Relaxed structures: MgZnO2

In MgZnO2, a fraction x of the Mg atoms was replaced by Cd. Every composition used one cell of 8 atoms with 2 of these sites, and the atoms and the lattice relaxed.

MgZnO2 (Cmmm), relaxed in PBEsol (VASP):
{"group": "Cmmm", "cell": {"a": 7.752, "b": 7.801, "c": 3.278}, "sites": [["Mg", "4j", 0, 0.1823, 0.5], ["O", "4h", 0.1817, 0, 0.5], ["O", "4i", 0, 0.3155, 0], ["Zn", "4g", 0.1806, 0.5, 0]]}

MgZnO2 (Cmmm), relaxed in PBEsol+U (Quantum ESPRESSO):
{"group": "Cmmm", "cell": {"a": 7.769, "b": 7.807, "c": 3.279}, "sites": [["Mg", "4j", 0, 0.182, 0.5], ["O", "4h", 0.1813, 0, 0.5], ["O", "4i", 0, 0.3149, 0], ["Zn", "4g", 0.18, 0.5, 0]]}

MgZnO2 (Cmmm), relaxed in revTPSS (VASP):
{"group": "Cmmm", "cell": {"a": 7.777, "b": 7.82, "c": 3.298}, "sites": [["Mg", "4j", 0, 0.1822, 0.5], ["O", "4h", 0.1816, 0, 0.5], ["O", "4i", 0, 0.3143, 0], ["Zn", "4g", 0.1804, 0.5, 0]]}

MgCdZn2O4 (Amm2), relaxed in PBEsol (VASP):
{"group": "Amm2", "cell": {"a": 3.319, "b": 7.854, "c": 8.265}, "sites": [["Cd", "2b", 0.5, 0, 0.8187], ["Mg", "2b", 0.5, 0, 0.1847], ["O", "2a", 0, 0, 0.3149], ["O", "2a", 0, 0, 0.6587], ["O", "4e", 0.5, 0.189, 0.019], ["Zn", "4d", 0, 0.1796, 0.4925]]}

MgCdZn2O4 (Amm2), relaxed in PBEsol+U (Quantum ESPRESSO):
{"group": "Amm2", "cell": {"a": 3.321, "b": 7.875, "c": 8.261}, "sites": [["Cd", "2b", 0.5, 0, 0.8189], ["Mg", "2b", 0.5, 0, 0.1844], ["O", "2a", 0, 0, 0.3143], ["O", "2a", 0, 0, 0.6599], ["O", "4e", 0.5, 0.1883, 0.0185], ["Zn", "4d", 0, 0.179, 0.4928]]}

MgCdZn2O4 (Amm2), relaxed in revTPSS (VASP):
{"group": "Amm2", "cell": {"a": 3.34, "b": 7.873, "c": 8.313}, "sites": [["Cd", "2b", 0.5, 0, 0.8188], ["Mg", "2b", 0.5, 0, 0.1848], ["O", "2a", 0, 0, 0.3137], ["O", "2a", 0, 0, 0.6583], ["O", "4e", 0.5, 0.1891, 0.0204], ["Zn", "4d", 0, 0.1796, 0.4918]]}

CdZnO2 (Cmmm), relaxed in PBEsol+U (Quantum ESPRESSO):
{"group": "Cmmm", "cell": {"a": 7.923, "b": 8.721, "c": 3.381}, "sites": [["Cd", "4j", 0, 0.1853, 0.5], ["O", "4h", 0.1935, 0, 0.5], ["O", "4i", 0, 0.3371, 0], ["Zn", "4g", 0.1779, 0.5, 0]]}
